Relaxed structures: VPtSe4

In VPtSe4, every V atom was replaced by Ti, Zr or Sn. Each began in the structure of VPtSe4, and the atoms and the lattice relaxed within its symmetry.

VPtSe4 (P-3m1), spin-polarized, unstable to distortion according to a learned potential, relaxed in r2SCAN+rVV10 (VASP):
{"group": "P-3m1", "cell": {"a": 3.628, "c": 11.043}, "sites": [["Pt", "1a", 0, 0, 0], ["Se", "2d", "1/3", "2/3", 0.1228], ["Se", "2d", "1/3", "2/3", 0.6295], ["V", "1b", 0, 0, 0.5]]}

TiPtSe4 (P-3m1), relaxed in PBE+D3(BJ) (VASP):
{"group": "P-3m1", "cell": {"a": 3.638, "c": 10.831}, "sites": [["Pt", "1a", 0, 0, 0], ["Se", "2d", "1/3", "2/3", 0.1249], ["Se", "2d", "1/3", "2/3", 0.6377], ["Ti", "1b", 0, 0, 0.5]]}

SnPtSe4 (P-3m1), held on the lattice of VPtSe4, relaxed in PBE+D3(BJ) (VASP):
{"group": "P-3m1", "cell": {"a": 3.616, "c": 10.613}, "sites": [["Pt", "1a", 0, 0, 0], ["Se", "2d", "1/3", "2/3", 0.1268], ["Se", "2d", "1/3", "2/3", 0.6561], ["Sn", "1b", 0, 0, 0.5]]}
